Hexagonal Hf2AlB6 from first principles

The starting structure is a calculated one from the Alexandria database (agm005608550).

The geometry is from r2SCAN (our DFT code, 500 eV cutoff) under symmetry constraints. Values from the hybrid HSE06 (our DFT code) and PBEsol (our DFT code) follow a separate relaxation.

Computing times, on virtual CPUs of a shared AMD EPYC server
Method | k-points | One run
r2SCAN (our DFT code) | 7×7×9 | 25 s on 1 CPU
PBEsol (our DFT code) | 7×7×9 | 15 s on 1 CPU
TM (VASP) | 7×7×9 | not given
MS2 (GPAW) | 7×7×9 | not given
HSE06 (our DFT code) | 7×7×9 | 43 s on 4 CPUs
RPA@r2SCAN (VASP) | n/a | not given
One run is the wall time to compute the 9-atom cell from scratch, at fixed geometry with those k-points, plus any analysis of its bands, orbitals and charges, which differs between methods. The RPA's time for a cell covers about twenty starts of its program, on the primitive cell and several k-meshes, which count as one run.

The resistivity is only the part that phonons cause in a perfect, ordered crystal, by the Boltzmann equation with harmonic phonons and no thermal expansion. In tests, half of 74 compounds measured 1.1 to 2 times r2SCAN's value, or 1.2 to 2.1 times PBEsol's, in part from their defects. A quarter measured more, carbides often several times as much, and a few about a third less than was computed. Spin-orbit coupling is left out, and can matter with Hf: in tests with Ta, W, Re, Ir and Pt, leaving it out put the resistivity 4 to 36% low. The mean over directions is the inverse of the mean conductivity, and is near a polycrystal's value. HSE06 tends to make a metal's bands too wide and its moments too large, so a GGA is often nearer to measurement.

The crystal is hexagonal (P6/mmm). Its primitive cell in fractional coordinates:
a, b, c = 5.35, 5.35, 3.424 Å; α, β, γ = 90°, 90°, 120°
B 0.3301 0 0.5
B 0.6699 0 0.5
B 0.3301 0.3301 0.5
B 0.6699 0.6699 0.5
B 0 0.3301 0.5
B 0 0.6699 0.5
Al 0 0 0
Hf 0.3333 0.6667 0
Hf 0.6667 0.3333 0

Method | Formation energy (eV/atom) | Volume per atom (Å³) | Resistivity from phonons at 300 K (mean over directions), in μΩ cm | Bulk modulus (GPa)
r2SCAN | −0.661 | 9.43 | 8.6 | n/a
HSE06 | −0.668 | 9.41 | n/a | 242
PBEsol | −0.678 | 9.32 | 8.2 | 241

It has no band gap in r2SCAN, and the states at the Fermi level are mainly Hf d and B p. It has none in HSE06 either.

At 0 K, r2SCAN finds no imaginary vibration in a supercell of 144 atoms. The RPA's numerical error is about 5 meV per atom in a crystal with a clear gap and 15 in one without, or at times three times that, so it doesn't resolve smaller differences. In RPA@r2SCAN (VASP), at the r2SCAN geometry, this crystal's formation energy from the elements is −0.634 eV/atom.